Relaxed structures: ZrTi2VC4

Biaxial strain was applied to ZrTi2VC4 in the (001) plane. Positive strain is tensile. Indices refer to the conventional cell of the ordered crystal (Pmmm). On the tetragonal axes of the simpler crystal in which V and Zr aren't told apart, (001) is of the type {100}. The atoms and the rest of the lattice relaxed, so that the only stress is the imposed one.

ZrTi2VC4 (Pmmm), relaxed in vdW-DF-cx (SIESTA):
{"group": "Pmmm", "cell": {"a": 3.082, "b": 4.387, "c": 6.181}, "sites": [["C", "1b", 0.5, 0, 0], ["C", "1d", 0.5, 0, 0.5], ["C", "2r", 0, 0.5, 0.2301], ["Ti", "2q", 0, 0, 0.2429], ["V", "1f", 0.5, 0.5, 0], ["Zr", "1h", 0.5, 0.5, 0.5]]}

ZrTi2VC4 (Pmmm), -1.2% biaxial strain in the (001) plane, relaxed in PBE (VASP):
{"group": "Pmmm", "cell": {"a": 3.061, "b": 4.358, "c": 6.255}, "sites": [["C", "1b", 0.5, 0, 0], ["C", "1d", 0.5, 0, 0.5], ["C", "2r", 0, 0.5, 0.2302], ["Ti", "2q", 0, 0, 0.2419], ["V", "1f", 0.5, 0.5, 0], ["Zr", "1h", 0.5, 0.5, 0.5]]}

ZrTi2VC4 (Pmmm), -1.2% biaxial strain in the (001) plane, relaxed in vdW-DF-cx (SIESTA):
{"group": "Pmmm", "cell": {"a": 3.044, "b": 4.335, "c": 6.224}, "sites": [["C", "1b", 0.5, 0, 0], ["C", "1d", 0.5, 0, 0.5], ["C", "2r", 0, 0.5, 0.23], ["Ti", "2q", 0, 0, 0.2422], ["V", "1f", 0.5, 0.5, 0], ["Zr", "1h", 0.5, 0.5, 0.5]]}

ZrTi2VC4 (Pmmm), -2.4% biaxial strain in the (001) plane, relaxed in PBE (VASP):
{"group": "Pmmm", "cell": {"a": 3.024, "b": 4.305, "c": 6.299}, "sites": [["C", "1b", 0.5, 0, 0], ["C", "1d", 0.5, 0, 0.5], ["C", "2r", 0, 0.5, 0.2301], ["Ti", "2q", 0, 0, 0.2412], ["V", "1f", 0.5, 0.5, 0], ["Zr", "1h", 0.5, 0.5, 0.5]]}

ZrTi2VC4 (Pmmm), -2.4% biaxial strain in the (001) plane, relaxed in vdW-DF-cx (SIESTA):
{"group": "Pmmm", "cell": {"a": 3.007, "b": 4.282, "c": 6.267}, "sites": [["C", "1b", 0.5, 0, 0], ["C", "1d", 0.5, 0, 0.5], ["C", "2r", 0, 0.5, 0.23], ["Ti", "2q", 0, 0, 0.2415], ["V", "1f", 0.5, 0.5, 0], ["Zr", "1h", 0.5, 0.5, 0.5]]}

ZrTi2VC4 (Pmmm), -3.6% biaxial strain in the (001) plane, relaxed in PBE (VASP):
{"group": "Pmmm", "cell": {"a": 2.987, "b": 4.252, "c": 6.345}, "sites": [["C", "1b", 0.5, 0, 0], ["C", "1d", 0.5, 0, 0.5], ["C", "2r", 0, 0.5, 0.23], ["Ti", "2q", 0, 0, 0.2403], ["V", "1f", 0.5, 0.5, 0], ["Zr", "1h", 0.5, 0.5, 0.5]]}

ZrTi2VC4 (Pmmm), -3.6% biaxial strain in the (001) plane, relaxed in vdW-DF-cx (SIESTA):
{"group": "Pmmm", "cell": {"a": 2.97, "b": 4.23, "c": 6.313}, "sites": [["C", "1b", 0.5, 0, 0], ["C", "1d", 0.5, 0, 0.5], ["C", "2r", 0, 0.5, 0.2299], ["Ti", "2q", 0, 0, 0.2407], ["V", "1f", 0.5, 0.5, 0], ["Zr", "1h", 0.5, 0.5, 0.5]]}

ZrTi2VC4 (Pmmm), -3.6% biaxial strain in the (001) plane, other dimensions held, relaxed in PBE (VASP):
{"group": "Pmmm", "cell": {"a": 2.987, "b": 4.252, "c": 6.213}, "sites": [["C", "1b", 0.5, 0, 0], ["C", "1d", 0.5, 0, 0.5], ["C", "2r", 0, 0.5, 0.2299], ["Ti", "2q", 0, 0, 0.2415], ["V", "1f", 0.5, 0.5, 0], ["Zr", "1h", 0.5, 0.5, 0.5]]}

ZrTi2VC4 (Pmmm), -3.6% biaxial strain in the (001) plane, other dimensions held, relaxed in vdW-DF-cx (SIESTA):
{"group": "Pmmm", "cell": {"a": 2.97, "b": 4.23, "c": 6.183}, "sites": [["C", "1b", 0.5, 0, 0], ["C", "1d", 0.5, 0, 0.5], ["C", "2r", 0, 0.5, 0.2298], ["Ti", "2q", 0, 0, 0.2419], ["V", "1f", 0.5, 0.5, 0], ["Zr", "1h", 0.5, 0.5, 0.5]]}
